Monoclinic Mn2W5 from first principles

Mn2W5 was modelled from V2W5 (C2/m) by replacing V by Mn.

How was it computed?
We optimised the atoms and lattice with plane-wave r2SCAN in VASP, keeping the symmetry. For comparison we relaxed it with PBEsol (GPAW) and the machine-learned potential MACE-MPA-0.

Computing times, on virtual CPUs of a shared AMD EPYC server
Method | k-points | One run
r2SCAN (VASP) | 12×12×5 | not given
r2SCAN (GPAW) | 12×12×5 | 23 min on 8 CPUs
PBEsol (GPAW) | 12×12×5 | 9 min on 8 CPUs
mBEEF (VASP) | 12×12×5 | not given
MACE-MPA-0 | n/a | under 1 s on 1 CPU
PBEsol+DMFT (w2dynamics) | 12×12×6 | not given
One run is the wall time to compute the 7-atom cell from scratch, at fixed geometry with those k-points, plus any analysis of its bands, orbitals and charges, which differs between methods. DMFT's k-points and times are for primitive cells, which can have fewer atoms, and one run covers its bands and all the iterations of its loop.

r2SCAN tends to overstate a metal's moments. The formation energy's elemental references include antiferromagnetic fcc Mn. The density of states is a broadened average over interpolated bands, and can be 20% or more from the value at the Fermi level itself. The spins were started parallel, and another order may lie lower.

Where are the atoms?
The crystal is monoclinic (C2/m). Its primitive cell in POSCAR format:
Mn2W5
1.0
4.8524 -1.573 -0.0115
4.8524 1.573 -0.0115
-0.9727 0 6.8938
Mn W
2 5
Direct
0.4287 0.4287 0.2885
0.5713 0.5713 0.7115
0 0 0
0.142 0.142 0.431
0.858 0.858 0.569
0.2879 0.2879 0.8576
0.7121 0.7121 0.1424

What is known of its stability?
At 0 K, MACE-MPA-0 finds no imaginary vibration in a supercell of 56 atoms. In r2SCAN it is unstable against its elements.

What does the calculation predict?
Property | r2SCAN | PBEsol | MACE-MPA-0
Formation energy (eV/atom) | 0.185 | 0.134 | 0.107
Spin moment per atom (μB) | 0.53 | 0.26 | n/a
Volume per atom (Å³) | 15.03 | 14.41 | 14.86
Bulk modulus (GPa) | n/a | n/a | 243
Density of states at E_F (states/eV per atom) | 0.71 | 0.95 | n/a

It has no band gap in r2SCAN, and the states at the Fermi level are mainly W d and Mn d. Dynamical mean-field theory (PBEsol+DMFT in w2dynamics; U = 6 eV and J = 0.76 eV on Mn d) describes the paramagnet at 600 K. Such results depend on U and J. The paramagnet is a metal whose quasiparticles are damped, so its mass enhancement is rough. It has a mass enhancement of 2.1 and unscreened d moments of up to 1.3 μB.